Relaxed structures: Ag5F6

One point defect at a time was put into Ag5F6: Ag vacancy (site 1 of 3); Ag vacancy (site 2 of 3). The perfect cell has 33 atoms. Its lattice was held, and the atoms relaxed.

A neutral Ag vacancy (site 1 of 3) in Ag5F6 (C2/m), 33-atom cell, relaxed in PBEsol:
{"group": "C2/m", "cell": {"a": 12.17, "b": 9.704, "c": 10.192, "beta": 126.2}, "sites": [["Ag", "4g", 0, 0.3457, 0], ["Ag", "4h", 0, 0.1873, 0.5], ["Ag", "4i", 0.1727, 0.5, 0.3498], ["Ag", "8j", 0.1472, 0.1532, 0.3301], ["Ag", "8j", 0.178, 0.3368, 0.8277], ["F", "4i", 0.0525, 0, 0.4127], ["F", "4i", 0.0869, 0.5, 0.9133], ["F", "4i", 0.2354, 0, 0.2365], ["F", "8j", 0.0857, 0.2058, 0.9111], ["F", "8j", 0.0866, 0.3431, 0.4227], ["F", "8j", 0.2443, 0.3277, 0.2714]]}

A neutral Ag vacancy (site 2 of 3) in Ag5F6 (C2/m), 33-atom cell, relaxed in PBEsol:
32
Lattice="-0.3055 -4.852 -6.0775 -0.3055 4.852 -6.0775 8.2106 -4.852 -0.4779" pbc="T T T"
Ag -0.543 -0.051 -12.049
F 5.734 -4.721 -10.858
Ag 6.384 -3.168 -9.515
Ag 3.516 -1.701 -9.508
Ag 0.954 -3.071 -9.014
F 7.034 -4.721 -8.171
F 4.178 -0.053 -8.248
F 4.64 -6.461 -7.975
F 7.112 -1.802 -7.983
F 4.263 -3.014 -7.921
F 7.209 -8.186 -7.792
F 1.706 1.651 -7.65
F 1.586 -1.581 -7.407
Ag 7.785 -6.239 -6.516
Ag 5.1 -4.903 -6.503
Ag 5.001 1.44 -6.54
Ag 5.288 -1.387 -6.436
Ag 2.431 -3.462 -6.237
Ag 2.431 0.138 -6.237
Ag -0.139 1.44 -5.934
F 5.864 -3.334 -5.159
F 3.277 -1.581 -5.066
F 5.961 -6.654 -4.968
F 3.274 -4.996 -4.804
F 3.157 1.651 -4.824
F 0.599 -3.014 -4.552
F 0.223 3.243 -4.498
F 0.685 -0.053 -4.225
Ag 3.909 -3.071 -3.459
Ag 6.689 -1.864 -3.437
Ag 1.347 -1.701 -2.966
F 1.894 -0.144 -1.593
